Relaxed structures: InN

Shear strain was applied to InN between [11-20] and [1-100]. The strain is the decrease of the right angle between them, in hundredths of a radian. Only the atoms relaxed in the strained cells.

InN (P63mc), relaxed in vdW-DF3-opt1 (Quantum ESPRESSO):
{"group": "P6_3mc", "cell": {"a": 3.541, "c": 5.729}, "sites": [["In", "2b", "1/3", "2/3", 0.9983], ["N", "2b", "1/3", "2/3", 0.3767]]}

InN (P63mc), relaxed in WC (GPAW):
{"group": "P6_3mc", "cell": {"a": 3.533, "c": 5.711}, "sites": [["In", "2b", "1/3", "2/3", 0.9982], ["N", "2b", "1/3", "2/3", 0.3768]]}

InN (P63mc), relaxed in r2SCAN+D3(BJ) (our DFT code):
{"group": "P6_3mc", "cell": {"a": 3.537, "c": 5.703}, "sites": [["In", "2b", "1/3", "2/3", 0.9978], ["N", "2b", "1/3", "2/3", 0.3772]]}

InN (P63mc), relaxed in PBE0 (our DFT code):
{"group": "P6_3mc", "cell": {"a": 3.536, "c": 5.701}, "sites": [["In", "2b", "1/3", "2/3", 0.9978], ["N", "2b", "1/3", "2/3", 0.3772]]}

InN (P63mc), relaxed in HSE06 (our DFT code):
{"group": "P6_3mc", "cell": {"a": 3.537, "c": 5.703}, "sites": [["In", "2b", "1/3", "2/3", 0.9978], ["N", "2b", "1/3", "2/3", 0.3772]]}

InN (P63mc), +1.5% shear strain between [11-20] and [1-100], relaxed in r2SCAN (our DFT code):
{"group": "P2_1", "cell": {"a": 3.525, "b": 5.722, "c": 3.548, "beta": 119.35}, "sites": [["In", "2a", 0.3333, 0.0022, 0.668], ["N", "2a", 0.3333, 0.6228, 0.6692]]}

InN (P63mc), +1.5% shear strain between [11-20] and [1-100], relaxed in PBEsol (our DFT code):
{"group": "P2_1", "cell": {"a": 3.514, "b": 5.714, "c": 3.537, "beta": 119.35}, "sites": [["In", "2a", 0.3333, 0.0019, 0.668], ["N", "2a", 0.3333, 0.6231, 0.6693]]}

InN (P63mc), +1.5% shear strain between [11-20] and [1-100], relaxed in vdW-DF3-opt1 (Quantum ESPRESSO):
{"group": "P2_1", "cell": {"a": 3.518, "b": 5.729, "c": 3.541, "beta": 119.35}, "sites": [["In", "2a", 0.3333, 0.0017, 0.668], ["N", "2a", 0.3333, 0.6233, 0.6692]]}

InN (P63mc), +1.5% shear strain between [11-20] and [1-100], relaxed in r2SCAN+D3(BJ) (our DFT code):
{"group": "P2_1", "cell": {"a": 3.514, "b": 5.703, "c": 3.537, "beta": 119.35}, "sites": [["In", "2a", 0.3333, 0.0022, 0.668], ["N", "2a", 0.3333, 0.6228, 0.6693]]}

InN (P63mc), +1.5% shear strain between [11-20] and [1-100], relaxed in PBE0 (our DFT code):
{"group": "P2_1", "cell": {"a": 3.513, "b": 5.701, "c": 3.536, "beta": 119.35}, "sites": [["In", "2a", 0.3333, 0.0022, 0.6679], ["N", "2a", 0.3333, 0.6228, 0.6692]]}

InN (P63mc), +1.5% shear strain between [11-20] and [1-100], relaxed in HSE06 (our DFT code):
{"group": "P2_1", "cell": {"a": 3.514, "b": 5.703, "c": 3.537, "beta": 119.35}, "sites": [["In", "2a", 0.3333, 0.0022, 0.6679], ["N", "2a", 0.3333, 0.6228, 0.6692]]}

InN (P63mc), +1.5% shear strain between [11-20] and [1-100], relaxed in WC (SIESTA):
{"group": "P2_1", "cell": {"a": 3.549, "b": 5.768, "c": 3.573, "beta": 119.35}, "sites": [["In", "2a", 0.3333, 0.0021, 0.6677], ["N", "2a", 0.3333, 0.6229, 0.6695]]}

InN (P63mc), +3% shear strain between [11-20] and [1-100], relaxed in r2SCAN (our DFT code):
{"group": "P2_1", "cell": {"a": 3.502, "b": 5.722, "c": 3.548, "beta": 118.71}, "sites": [["In", "2a", 0.3333, 0.0022, 0.6692], ["N", "2a", 0.3331, 0.6228, 0.6717]]}

InN (P63mc), +3% shear strain between [11-20] and [1-100], relaxed in PBEsol (our DFT code):
{"group": "P2_1", "cell": {"a": 3.491, "b": 5.714, "c": 3.537, "beta": 118.71}, "sites": [["In", "2a", 0.3333, 0.0019, 0.6692], ["N", "2a", 0.3331, 0.6231, 0.6718]]}

InN (P63mc), +3% shear strain between [11-20] and [1-100], relaxed in vdW-DF3-opt1 (Quantum ESPRESSO):
{"group": "P2_1", "cell": {"a": 3.495, "b": 5.729, "c": 3.541, "beta": 118.71}, "sites": [["In", "2a", 0.3333, 0.0017, 0.6693], ["N", "2a", 0.3331, 0.6233, 0.6718]]}

InN (P63mc), +3% shear strain between [11-20] and [1-100], relaxed in r2SCAN+D3(BJ) (our DFT code):
{"group": "P2_1", "cell": {"a": 3.491, "b": 5.703, "c": 3.538, "beta": 118.71}, "sites": [["In", "2a", 0.3333, 0.0022, 0.6693], ["N", "2a", 0.3331, 0.6228, 0.6718]]}

InN (P63mc), +3% shear strain between [11-20] and [1-100], relaxed in PBE0 (our DFT code):
{"group": "P2_1", "cell": {"a": 3.49, "b": 5.701, "c": 3.536, "beta": 118.71}, "sites": [["In", "2a", 0.3333, 0.0022, 0.6691], ["N", "2a", 0.3331, 0.6228, 0.6717]]}

InN (P63mc), +3% shear strain between [11-20] and [1-100], relaxed in HSE06 (our DFT code):
{"group": "P2_1", "cell": {"a": 3.492, "b": 5.703, "c": 3.538, "beta": 118.71}, "sites": [["In", "2a", 0.3333, 0.0023, 0.6691], ["N", "2a", 0.3331, 0.6227, 0.6717]]}

InN (P63mc), +3% shear strain between [11-20] and [1-100], relaxed in WC (SIESTA):
{"group": "P2_1", "cell": {"a": 3.526, "b": 5.768, "c": 3.573, "beta": 118.71}, "sites": [["In", "2a", 0.3333, 0.0021, 0.6686], ["N", "2a", 0.3331, 0.6229, 0.6722]]}

InN (P63mc), +4.5% shear strain between [11-20] and [1-100], relaxed in r2SCAN (our DFT code):
{"group": "P2_1", "cell": {"a": 3.479, "b": 5.722, "c": 3.549, "beta": 118.05}, "sites": [["In", "2a", 0.3333, 0.0022, 0.6705], ["N", "2a", 0.3327, 0.6228, 0.6741]]}

InN (P63mc), +4.5% shear strain between [11-20] and [1-100], relaxed in PBEsol (our DFT code):
{"group": "P2_1", "cell": {"a": 3.468, "b": 5.714, "c": 3.538, "beta": 118.05}, "sites": [["In", "2a", 0.3333, 0.0019, 0.6704], ["N", "2a", 0.3327, 0.6231, 0.6743]]}

InN (P63mc), +4.5% shear strain between [11-20] and [1-100], relaxed in vdW-DF3-opt1 (Quantum ESPRESSO):
{"group": "P2_1", "cell": {"a": 3.472, "b": 5.729, "c": 3.542, "beta": 118.05}, "sites": [["In", "2a", 0.3333, 0.0017, 0.6706], ["N", "2a", 0.3327, 0.6233, 0.6742]]}

InN (P63mc), +4.5% shear strain between [11-20] and [1-100], relaxed in WC (GPAW):
{"group": "P2_1", "cell": {"a": 3.465, "b": 5.711, "c": 3.534, "beta": 118.05}, "sites": [["In", "2a", 0.3333, 0.0018, 0.6704], ["N", "2a", 0.3327, 0.6232, 0.6744]]}

InN (P63mc), +4.5% shear strain between [11-20] and [1-100], relaxed in r2SCAN+D3(BJ) (our DFT code):
{"group": "P2_1", "cell": {"a": 3.469, "b": 5.703, "c": 3.538, "beta": 118.05}, "sites": [["In", "2a", 0.3333, 0.0022, 0.6706], ["N", "2a", 0.3327, 0.6228, 0.6742]]}

InN (P63mc), +4.5% shear strain between [11-20] and [1-100], relaxed in PBE0 (our DFT code):
{"group": "P2_1", "cell": {"a": 3.467, "b": 5.701, "c": 3.537, "beta": 118.05}, "sites": [["In", "2a", 0.3333, 0.0023, 0.6703], ["N", "2a", 0.3328, 0.6227, 0.6741]]}

InN (P63mc), +4.5% shear strain between [11-20] and [1-100], relaxed in HSE06 (our DFT code):
{"group": "P2_1", "cell": {"a": 3.469, "b": 5.703, "c": 3.538, "beta": 118.05}, "sites": [["In", "2a", 0.3333, 0.0023, 0.6702], ["N", "2a", 0.3328, 0.6227, 0.6741]]}
